Tetragonal CaFeCoC2 from first principles

The starting structure is a calculated one from the Alexandria database (agm005021992).

We optimised the atoms and lattice with plane-wave r2SCAN in our DFT code, keeping the symmetry. For comparison we relaxed it with PBEsol (our DFT code), the machine-learned potential MACE-MPA-0 and the hybrid HSE06 (our DFT code).

Computing times, on virtual CPUs of a shared AMD EPYC server
Method | k-points | One run
r2SCAN (our DFT code) | 12×12×12 | 61 s on 1 CPU
r2SCAN (GPAW) | 12×12×12 | not given
PBEsol (our DFT code) | 12×12×12 | 51 s on 1 CPU
r2SCAN (our DFT code, second run) | 12×12×12 | 32 s on 1 CPU
MS1 (VASP) | 12×12×12 | not given
HSE06 (our DFT code) | 11×11×11 | 37 s on 8 CPUs
HISS (our DFT code) | 11×11×11 | 43 s on 8 CPUs
MACE-MPA-0 | n/a | under 1 s on 1 CPU
One run is the wall time to compute the 5-atom cell from scratch, at fixed geometry with those k-points, plus any analysis of its bands, orbitals and charges, which differs between methods.

The properties listed below are for a state with no moment on Co or Fe. The formation energy's elemental references include diamond-cubic C. HSE06 tends to make a metal's bands too wide and its moments too large, so a GGA is often nearer to measurement. The density of states is a broadened average over interpolated bands, and can be 20% or more from the value at the Fermi level itself.

The crystal is tetragonal, I-4m2 (No. 119), with a = 3.398 Å, c = 9.960 Å. Its sites are C 4e (0, 0, 0.336); Ca 2a (0, 0, 0); Fe 2c (0, 1/2, 1/4); Co 2d (1/2, 0, 1/4).

Property | r2SCAN | PBEsol | MACE-MPA-0 | HSE06
Formation energy (eV/atom) | −0.066 | −0.195 | −0.124 | 0.311
Bulk modulus (GPa) | n/a | 142 | 109 | 147
Density of states within 0.4 eV of E_F (states/eV per atom) | 0.40 | 0.42 | n/a | 0.21
Shear modulus (GPa) | n/a | 84 | 66 | 87

At 0 K, PBEsol finds no imaginary vibration at the zone centre.